Relaxed structures: Zr2TiSSe5

Hydrostatic pressure was applied to Zr2TiSSe5. The atoms and the lattice relaxed at each pressure.

Zr2TiSSe5 (Cm), relaxed in LDA (CP2K):
{"group": "Cm", "cell": {"a": 13.381, "b": 3.602, "c": 8.567, "beta": 105.53}, "sites": [["S", "2a", 0.148, 0, 0.5346], ["Se", "2a", 0.0265, 0.5, 0.7907], ["Se", "2a", 0.1998, 0, 0.1307], ["Se", "2a", 0.2957, 0.5, 0.8537], ["Se", "2a", 0.3697, 0.5, 0.4792], ["Se", "2a", 0.4654, 0, 0.2073], ["Ti", "2a", 0.3302, 0, 0.6647], ["Zr", "2a", 0.1688, 0.5, 0.3415], ["Zr", "2a", 0.4958, 0.5, 0.9977]]}

Zr2TiSSe5 (Cm), at 1 GPa, relaxed in r2SCAN+D3(BJ) (VASP):
{"group": "Cm", "cell": {"a": 13.546, "b": 3.673, "c": 8.693, "beta": 105.09}, "sites": [["S", "2a", 0.149, 0, 0.5331], ["Se", "2a", 0.0248, 0.5, 0.7921], ["Se", "2a", 0.1983, 0, 0.1327], ["Se", "2a", 0.2975, 0.5, 0.8523], ["Se", "2a", 0.368, 0.5, 0.4803], ["Se", "2a", 0.4668, 0, 0.2049], ["Ti", "2a", 0.3307, 0, 0.6651], ["Zr", "2a", 0.1685, 0.5, 0.3415], ["Zr", "2a", 0.4963, 0.5, 0.998]]}

Zr2TiSSe5 (Cm), at 1 GPa, relaxed in PBE+D3(BJ) (VASP):
{"group": "Cm", "cell": {"a": 13.296, "b": 3.62, "c": 8.546, "beta": 104.78}, "sites": [["S", "2a", 0.1456, 0, 0.5372], ["Se", "2a", 0.029, 0.5, 0.7879], ["Se", "2a", 0.2019, 0, 0.1295], ["Se", "2a", 0.2941, 0.5, 0.8562], ["Se", "2a", 0.3713, 0.5, 0.4767], ["Se", "2a", 0.4631, 0, 0.2083], ["Ti", "2a", 0.3304, 0, 0.6649], ["Zr", "2a", 0.1681, 0.5, 0.3421], ["Zr", "2a", 0.4964, 0.5, 0.9972]]}

Zr2TiSSe5 (Cm), at 1 GPa, relaxed in LDA (CP2K):
{"group": "Cm", "cell": {"a": 13.205, "b": 3.584, "c": 8.481, "beta": 104.98}, "sites": [["S", "2a", 0.1462, 0, 0.5367], ["Se", "2a", 0.0283, 0.5, 0.7885], ["Se", "2a", 0.2014, 0, 0.1294], ["Se", "2a", 0.2943, 0.5, 0.8552], ["Se", "2a", 0.3711, 0.5, 0.4775], ["Se", "2a", 0.4637, 0, 0.2084], ["Ti", "2a", 0.3304, 0, 0.6648], ["Zr", "2a", 0.1686, 0.5, 0.342], ["Zr", "2a", 0.4961, 0.5, 0.9975]]}

Zr2TiSSe5 (Cm), at 2 GPa, relaxed in r2SCAN+D3(BJ) (VASP):
{"group": "Cm", "cell": {"a": 13.387, "b": 3.656, "c": 8.616, "beta": 104.61}, "sites": [["S", "2a", 0.1476, 0, 0.5348], ["Se", "2a", 0.0263, 0.5, 0.7904], ["Se", "2a", 0.1996, 0, 0.1316], ["Se", "2a", 0.2963, 0.5, 0.8536], ["Se", "2a", 0.3692, 0.5, 0.4791], ["Se", "2a", 0.4655, 0, 0.2059], ["Ti", "2a", 0.3307, 0, 0.6651], ["Zr", "2a", 0.1683, 0.5, 0.3417], ["Zr", "2a", 0.4964, 0.5, 0.9977]]}

Zr2TiSSe5 (Cm), at 2 GPa, relaxed in PBE+D3(BJ) (VASP):
{"group": "Cm", "cell": {"a": 13.168, "b": 3.6, "c": 8.478, "beta": 104.48}, "sites": [["S", "2a", 0.1442, 0, 0.5388], ["Se", "2a", 0.0303, 0.5, 0.7864], ["Se", "2a", 0.2031, 0, 0.1285], ["Se", "2a", 0.2931, 0.5, 0.8573], ["Se", "2a", 0.3724, 0.5, 0.4755], ["Se", "2a", 0.4619, 0, 0.2092], ["Ti", "2a", 0.3305, 0, 0.6649], ["Zr", "2a", 0.168, 0.5, 0.3424], ["Zr", "2a", 0.4965, 0.5, 0.997]]}

Zr2TiSSe5 (Cm), at 2 GPa, relaxed in LDA (CP2K):
{"group": "Cm", "cell": {"a": 13.081, "b": 3.566, "c": 8.414, "beta": 104.65}, "sites": [["S", "2a", 0.1449, 0, 0.5383], ["Se", "2a", 0.0296, 0.5, 0.7869], ["Se", "2a", 0.2025, 0, 0.1285], ["Se", "2a", 0.2932, 0.5, 0.8564], ["Se", "2a", 0.3721, 0.5, 0.4763], ["Se", "2a", 0.4625, 0, 0.2093], ["Ti", "2a", 0.3304, 0, 0.6648], ["Zr", "2a", 0.1684, 0.5, 0.3423], ["Zr", "2a", 0.4963, 0.5, 0.9972]]}

Zr2TiSSe5 (Cm), at 4 GPa, relaxed in r2SCAN+D3(BJ) (VASP):
{"group": "Cm", "cell": {"a": 13.153, "b": 3.624, "c": 8.497, "beta": 103.99}, "sites": [["S", "2a", 0.1454, 0, 0.5373], ["Se", "2a", 0.0285, 0.5, 0.7879], ["Se", "2a", 0.2016, 0, 0.13], ["Se", "2a", 0.2944, 0.5, 0.8555], ["Se", "2a", 0.3711, 0.5, 0.4773], ["Se", "2a", 0.4635, 0, 0.2076], ["Ti", "2a", 0.3307, 0, 0.6651], ["Zr", "2a", 0.1681, 0.5, 0.342], ["Zr", "2a", 0.4966, 0.5, 0.9973]]}

Zr2TiSSe5 (Cm), at 4 GPa, relaxed in PBE+D3(BJ) (VASP):
{"group": "Cm", "cell": {"a": 12.981, "b": 3.564, "c": 8.371, "beta": 104.2}, "sites": [["S", "2a", 0.1422, 0, 0.5412], ["Se", "2a", 0.0322, 0.5, 0.7841], ["Se", "2a", 0.2049, 0, 0.127], ["Se", "2a", 0.2914, 0.5, 0.859], ["Se", "2a", 0.3741, 0.5, 0.4738], ["Se", "2a", 0.4601, 0, 0.2107], ["Ti", "2a", 0.3306, 0, 0.6649], ["Zr", "2a", 0.1678, 0.5, 0.3427], ["Zr", "2a", 0.4967, 0.5, 0.9966]]}

Zr2TiSSe5 (Cm), at 4 GPa, relaxed in LDA (CP2K):
{"group": "Cm", "cell": {"a": 12.897, "b": 3.534, "c": 8.313, "beta": 104.32}, "sites": [["S", "2a", 0.1429, 0, 0.5407], ["Se", "2a", 0.0315, 0.5, 0.7847], ["Se", "2a", 0.2043, 0, 0.1271], ["Se", "2a", 0.2917, 0.5, 0.8581], ["Se", "2a", 0.3737, 0.5, 0.4746], ["Se", "2a", 0.4607, 0, 0.2107], ["Ti", "2a", 0.3304, 0, 0.6648], ["Zr", "2a", 0.1682, 0.5, 0.3426], ["Zr", "2a", 0.4965, 0.5, 0.9968]]}
